Relaxed structures: SnGeSb2Te5

In SnGeSb2Te5, every Te atom was replaced by S or Se. Each began in the structure of SnGeSb2Te5, and the atoms and the lattice relaxed within its symmetry.

SnGeSb2Te5 (R3m), relaxed in rVV10 (our DFT code):
{"group": "R3m", "cell": {"a": 4.364, "c": 54.899}, "sites": [["Ge", "3a", 0, 0, 0.4951], ["Sb", "3a", 0, 0, 0.3076], ["Sb", "3a", 0, 0, 0.9004], ["Sn", "3a", 0, 0, 0.0906], ["Te", "3a", 0, 0, 0.0054], ["Te", "3a", 0, 0, 0.2016], ["Te", "3a", 0, 0, 0.3941], ["Te", "3a", 0, 0, 0.6029], ["Te", "3a", 0, 0, 0.8024]]}

SnGeSb2Te5 (R3m), relaxed in LDA (SIESTA):
{"group": "R3m", "cell": {"a": 4.232, "c": 52.385}, "sites": [["Ge", "3a", 0, 0, 0.5046], ["Sb", "3a", 0, 0, 0.1003], ["Sb", "3a", 0, 0, 0.692], ["Sn", "3a", 0, 0, 0.908], ["Te", "3a", 0, 0, 0.1987], ["Te", "3a", 0, 0, 0.3972], ["Te", "3a", 0, 0, 0.6059], ["Te", "3a", 0, 0, 0.8008], ["Te", "3a", 0, 0, 0.9926]]}

SnGeSb2S5 (R3m), relaxed in rVV10 (our DFT code):
{"group": "R3m", "cell": {"a": 3.953, "c": 50.065}, "sites": [["Ge", "3a", 0, 0, 0.5055], ["S", "3a", 0, 0, 0.1963], ["S", "3a", 0, 0, 0.3963], ["S", "3a", 0, 0, 0.6078], ["S", "3a", 0, 0, 0.7951], ["S", "3a", 0, 0, 0.9964], ["Sb", "3a", 0, 0, 0.0982], ["Sb", "3a", 0, 0, 0.6912], ["Sn", "3a", 0, 0, 0.9132]]}

SnGeSb2S5 (R3m), relaxed in r2SCAN+rVV10 (our DFT code):
{"group": "R3m", "cell": {"a": 3.841, "c": 51.187}, "sites": [["Ge", "3a", 0, 0, 0.5035], ["S", "3a", 0, 0, 0.1933], ["S", "3a", 0, 0, 0.3965], ["S", "3a", 0, 0, 0.6088], ["S", "3a", 0, 0, 0.7938], ["S", "3a", 0, 0, 0.9986], ["Sb", "3a", 0, 0, 0.0979], ["Sb", "3a", 0, 0, 0.6931], ["Sn", "3a", 0, 0, 0.9147]]}

SnGeSb2S5 (R3m), relaxed in LDA (SIESTA):
{"group": "R3m", "cell": {"a": 3.844, "c": 47.324}, "sites": [["Ge", "3a", 0, 0, 0.4949], ["S", "3a", 0, 0, 0.0062], ["S", "3a", 0, 0, 0.2007], ["S", "3a", 0, 0, 0.3935], ["S", "3a", 0, 0, 0.6034], ["S", "3a", 0, 0, 0.802], ["Sb", "3a", 0, 0, 0.3092], ["Sb", "3a", 0, 0, 0.9002], ["Sn", "3a", 0, 0, 0.0898]]}

SnGeSb2Se5 (R3m), relaxed in rVV10 (our DFT code):
{"group": "R3m", "cell": {"a": 4.11, "c": 51.869}, "sites": [["Ge", "3a", 0, 0, 0.5053], ["Sb", "3a", 0, 0, 0.0988], ["Sb", "3a", 0, 0, 0.6916], ["Se", "3a", 0, 0, 0.1973], ["Se", "3a", 0, 0, 0.3966], ["Se", "3a", 0, 0, 0.607], ["Se", "3a", 0, 0, 0.7967], ["Se", "3a", 0, 0, 0.9952], ["Sn", "3a", 0, 0, 0.9114]]}

SnGeSb2Se5 (R3m), relaxed in r2SCAN+rVV10 (our DFT code):
{"group": "R3m", "cell": {"a": 4.009, "c": 51.664}, "sites": [["Ge", "3a", 0, 0, 0.5045], ["Sb", "3a", 0, 0, 0.0992], ["Sb", "3a", 0, 0, 0.6928], ["Se", "3a", 0, 0, 0.1961], ["Se", "3a", 0, 0, 0.397], ["Se", "3a", 0, 0, 0.6061], ["Se", "3a", 0, 0, 0.7968], ["Se", "3a", 0, 0, 0.9966], ["Sn", "3a", 0, 0, 0.9109]]}

SnGeSb2Se5 (R3m), relaxed in LDA (SIESTA):
{"group": "R3m", "cell": {"a": 3.995, "c": 49.547}, "sites": [["Ge", "3a", 0, 0, 0.505], ["Sb", "3a", 0, 0, 0.0998], ["Sb", "3a", 0, 0, 0.691], ["Se", "3a", 0, 0, 0.1985], ["Se", "3a", 0, 0, 0.3967], ["Se", "3a", 0, 0, 0.6067], ["Se", "3a", 0, 0, 0.7996], ["Se", "3a", 0, 0, 0.993], ["Sn", "3a", 0, 0, 0.9097]]}
